Relaxed structures: Cu2CdSnO4

Biaxial strain was applied to Cu2CdSnO4 in the (001) plane. Positive strain is tensile. Indices refer to the conventional cell of the ordered crystal (C2/m). The atoms and the rest of the lattice relaxed, so that the only stress is the imposed one.

Cu2CdSnO4 (C2/m), -1.5% biaxial strain in the (001) plane, relaxed in PBE (GPAW):
{"group": "C2/m", "cell": {"a": 11.745, "b": 3.244, "c": 6.05, "beta": 98.69}, "sites": [["Cd", "2b", 0, 0.5, 0], ["Cu", "4i", 0.2462, 0, 0.3], ["O", "4i", 0.0873, 0, 0.2288], ["O", "4i", 0.0939, 0.5, 0.6652], ["Sn", "2c", 0, 0, 0.5]]}

Cu2CdSnO4 (C2/m), -0.75% biaxial strain in the (001) plane, relaxed in PBE (GPAW):
{"group": "C2/m", "cell": {"a": 11.834, "b": 3.269, "c": 6.02, "beta": 99.65}, "sites": [["Cd", "2b", 0, 0.5, 0], ["Cu", "4i", 0.2463, 0, 0.3017], ["O", "4i", 0.0874, 0, 0.231], ["O", "4i", 0.0941, 0.5, 0.6676], ["Sn", "2c", 0, 0, 0.5]]}

Cu2CdSnO4 (C2/m), +0.75% biaxial strain in the (001) plane, relaxed in PBE (GPAW):
{"group": "C2/m", "cell": {"a": 12.012, "b": 3.318, "c": 5.955, "beta": 101.19}, "sites": [["Cd", "2b", 0, 0.5, 0], ["Cu", "4i", 0.2468, 0, 0.3041], ["O", "4i", 0.0879, 0, 0.2346], ["O", "4i", 0.0946, 0.5, 0.6716], ["Sn", "2c", 0, 0, 0.5]]}

Cu2CdSnO4 (C2/m), +1.5% biaxial strain in the (001) plane, relaxed in PBE (GPAW):
{"group": "C2/m", "cell": {"a": 12.102, "b": 3.343, "c": 5.925, "beta": 101.96}, "sites": [["Cd", "2b", 0, 0.5, 0], ["Cu", "4i", 0.247, 0, 0.3054], ["O", "4i", 0.0881, 0, 0.2363], ["O", "4i", 0.0949, 0.5, 0.6734], ["Sn", "2c", 0, 0, 0.5]]}

Cu2CdSnO4 (C2/m), +1.5% biaxial strain in the (001) plane, other dimensions held, relaxed in PBE (GPAW):
{"group": "C2/m", "cell": {"a": 12.102, "b": 3.343, "c": 5.99, "beta": 100.6}, "sites": [["Cd", "2b", 0, 0.5, 0], ["Cu", "4i", 0.2467, 0, 0.306], ["O", "4i", 0.088, 0, 0.2338], ["O", "4i", 0.0946, 0.5, 0.6685], ["Sn", "2c", 0, 0, 0.5]]}
